Relaxed structures: FeSi

One point defect at a time was put into FeSi: Si vacancy; H interstitial. The perfect cell has 32 atoms. Its lattice was held, and the atoms relaxed.

A neutral H interstitial in FeSi (P213), 32-atom cell, spin-polarized, relaxed in PBE (VASP):
{"group": "R3", "cell": {"a": 12.582, "c": 7.705}, "sites": [["Fe", "3a", 0, 0, 0.1385], ["Fe", "9b", 0.0452, 0.7043, 0.9531], ["Fe", "9b", 0.046, 0.2046, 0.9542], ["Fe", "9b", 0.1287, 0.0068, 0.6203], ["Fe", "9b", 0.1591, 0.4544, 0.9537], ["Fe", "9b", 0.1673, 0.8326, 0.4689], ["H", "3a", 0, 0, 0.5417], ["Si", "3a", 0, 0, 0.845], ["Si", "9b", 0.0221, 0.3861, 0.3865], ["Si", "9b", 0.0245, 0.8822, 0.3786], ["Si", "9b", 0.0309, 0.8104, 0.7192], ["Si", "9b", 0.1671, 0.3345, 0.1729], ["Si", "9b", 0.1897, 0.7202, 0.718]]}
